Computed properties of Fe3Co4Ni5 (Pmm2)

The starting structure is that of Ni3Fe (Pm-3m), with 4/9 of the Ni replaced by Co in one ordered arrangement.

We optimised the atoms and lattice with plane-wave PBEsol in VASP, keeping the symmetry. For comparison we relaxed it with the machine-learned potential MACE-MPA-0 and MS2 (VASP).

Computing times, on virtual CPUs of a shared server
Method | k-points | One run
PBEsol (VASP) | 8×8×3 | 2.8 min on 8 CPUs
MS2 (VASP) | 8×8×3 | 5.8 min on 16 CPUs
MACE-MPA-0 | n/a | under 1 s on 1 CPU
One run is the wall time to compute the 12-atom cell from scratch, at fixed geometry with those k-points, plus any analysis of its bands, orbitals and charges, which differs between methods.

The density of states is a broadened average over interpolated bands, and can be 20% or more from the value at the Fermi level itself. The spins were started parallel, and another order may lie lower. The k-mesh alone can make changes of about 3% in the density of states, so its trend here is hardly resolved.

The crystal is orthorhombic (Pmm2). Its primitive cell in extended XYZ format, in Å:
12
Lattice="3.4844 0 0 0 3.4834 0 0 0 10.4489" pbc="T T T"
Fe 0 0 10.43
Fe 0 0 6.962
Fe 0 0 3.501
Co 0 1.742 8.699
Co 0 1.742 5.224
Co 1.742 1.742 6.971
Co 1.742 1.742 3.487
Ni 1.742 0 8.718
Ni 1.742 1.742 10.44
Ni 1.742 0 5.231
Ni 0 1.742 1.741
Ni 1.742 0 1.74

Property | Method and value
Formation energy (eV/atom) | PBEsol gives −0.043, MACE-MPA-0 gives −0.042
Bulk modulus (GPa) | MACE-MPA-0 gives 186
Density of states within 0.4 eV of E_F (states/eV per atom) | PBEsol gives 0.89, MS2 gives 0.56

At 0 K, MACE-MPA-0 finds no imaginary vibration in a supercell of 48 atoms.